Computed properties of NaSbS2 (R3m)

The starting structure is a calculated one from the Alexandria database (agm005113870).

How was it computed?
VASP relaxed the cell in HSE06, with PBE PAW potentials (Na_pv, S, Sb_GW), a 450 eV cutoff, Gaussian smearing of 0.02 eV, 25% exact exchange screened at 0.2 1/Å, and energies, forces and stresses corrected to twice the k-points along each axis by r2SCAN's change. A copy was also relaxed with r2SCAN (VASP).

Computing times, on virtual CPUs of a shared AMD EPYC server
Method | k-points | One run
HSE06 (VASP) | 6×6×6 | not given
r2SCAN (VASP) | 8×8×8 | not given
MS2 (GPAW) | 8×8×8 | 6.2 min on 2 CPUs
TASK (GPAW) | 8×8×8 | 4.7 min on 2 CPUs
LC-ωPBE (VASP) | 5×5×5 | not given
RPA@r2SCAN (VASP) | n/a | not given
One run is the wall time to compute the 4-atom cell from scratch, at fixed geometry with those k-points, plus any analysis of its bands, orbitals and charges, which differs between methods. Semilocal runs correct the energies, forces and stresses of HSE06 (VASP) for a coarse k-mesh, and a single run's time leaves them out. The RPA's time for a cell covers about twenty starts of its program, on the primitive cell and several k-meshes, which count as one run.

Spin-orbit coupling is left out of the properties listed below, though the crystal holds Sb. The formation energy's elemental references include the S8 molecule.

Where are the atoms?
The crystal is trigonal (R3m). Its primitive cell in POSCAR format:
NaSbS2
1.0
1.9572 3.39 0
-1.9572 3.39 0
0 -2.26 6.9587
Na S Sb
1 2 1
Direct
0.0001 0.0001 0.0003
0.4217 0.4217 0.2651
0.2387 0.2387 0.7161
0.8303 0.8303 0.4908

What does the calculation predict?
Property | HSE06 | r2SCAN
Band gap (eV) | 1.29 | 1.01
Formation energy (eV/atom) | −0.616 | −0.722
Volume per atom (Å³) | 23.09 | 23.14
Harmonic-mean electron mass (m_e) | n/a | 0.250

In HSE06 the gap is indirect; the conduction edge is mainly Sb p and S s. LC-ωPBE typically makes a semiconductor's gap 4.5 eV too wide. The hybrid LC-ωPBE in the program VASP disagrees on the band gap, giving 5.57 eV. All-electron PBEsol in the program FLEUR disagrees on the band gap, giving 0.66 eV.

What has been measured?
A sample of this composition has been made, with a cell that fits C2/c (Leung et al., 2019).

What is known of its stability?
At 0 K, PBEsol in the program VASP finds no imaginary vibration at the zone centre. The RPA's numerical error is about 5 meV per atom in a crystal with a clear gap and 15 in one without, or at times three times that, so it doesn't resolve smaller differences. In RPA@r2SCAN (VASP), at the HSE06 geometry, this crystal's formation energy from the elements is −0.773 eV/atom.